Relaxed structures: Ga

The outermost plane of Ga on both faces of a (0001) film of Ga was replaced by Al or In. The film has 24 atoms in its cell. They relaxed, at the in-plane lattice that an earlier step gave it.

A (0001) film of Ga, about 12 Å thick, relaxed in PBEsol (GPAW):
24
Lattice="7.0206 0 0 -3.5103 6.0801 0 0 0 23.0726" pbc="T T F"
Ga 0 2.421 6.274
Ga -1.414 4.87 6.274
Ga 1.414 4.87 6.274
Ga 3.51 0.469 7.853
Ga 2.161 2.806 7.853
Ga 4.859 2.806 7.853
Ga 0 1.549 8.91
Ga -2.169 5.306 8.91
Ga 2.169 5.306 8.91
Ga -1.326 3.288 10.405
Ga 1.326 3.288 10.405
Ga 0 5.584 10.405
Ga 3.51 0.496 12.667
Ga 2.184 2.792 12.667
Ga 4.836 2.792 12.667
Ga 1.341 0.774 14.163
Ga 5.679 0.774 14.163
Ga 3.51 4.531 14.163
Ga -1.349 3.275 15.22
Ga 1.349 3.275 15.22
Ga 0 5.611 15.22
Ga 2.096 1.21 16.799
Ga 4.924 1.21 16.799
Ga 3.51 3.659 16.799

A (0001) film of Ga, about 12 Å thick, with Al for the outermost Ga, relaxed in PBEsol (GPAW):
24
Lattice="7.0206 0 0 -3.5103 6.0801 0 0 0 23.5278" pbc="T T F"
Al 0 2.43 6.55
Al -1.406 4.865 6.55
Al 1.406 4.865 6.55
Ga 3.51 0.47 8.103
Ga 2.162 2.805 8.103
Ga 4.858 2.805 8.103
Ga 0 1.551 9.139
Ga -2.167 5.304 9.139
Ga 2.167 5.304 9.139
Ga -1.324 3.289 10.637
Ga 1.324 3.289 10.637
Ga 0 5.582 10.637
Ga 3.51 0.498 12.891
Ga 2.187 2.791 12.891
Ga 4.834 2.791 12.891
Ga 1.344 0.776 14.388
Ga 5.677 0.776 14.388
Ga 3.51 4.529 14.388
Ga -1.348 3.275 15.425
Ga 1.348 3.275 15.425
Ga 0 5.61 15.425
Al 2.104 1.215 16.977
Al 4.916 1.215 16.977
Al 3.51 3.65 16.977

A (0001) film of Ga, about 12 Å thick, with In for the outermost Ga, relaxed in PBEsol (GPAW):
24
Lattice="7.0206 0 0 -3.5103 6.0801 0 0 0 23.5278" pbc="T T F"
In 0 2.027 6.208
In -1.755 5.067 6.208
In 1.755 5.067 6.208
Ga 3.51 0.459 8.016
Ga 2.152 2.811 8.016
Ga 4.868 2.811 8.016
Ga 0 1.552 9.163
Ga -2.166 5.304 9.163
Ga 2.166 5.304 9.163
Ga -1.341 3.279 10.632
Ga 1.341 3.279 10.632
Ga 0 5.602 10.632
Ga 3.51 0.478 12.895
Ga 2.169 2.801 12.895
Ga 4.851 2.801 12.895
Ga 1.344 0.776 14.365
Ga 5.677 0.776 14.365
Ga 3.51 4.528 14.365
Ga -1.358 3.269 15.512
Ga 1.358 3.269 15.512
Ga 0 5.621 15.512
In 1.755 1.013 17.319
In 5.266 1.013 17.319
In 3.51 4.053 17.319
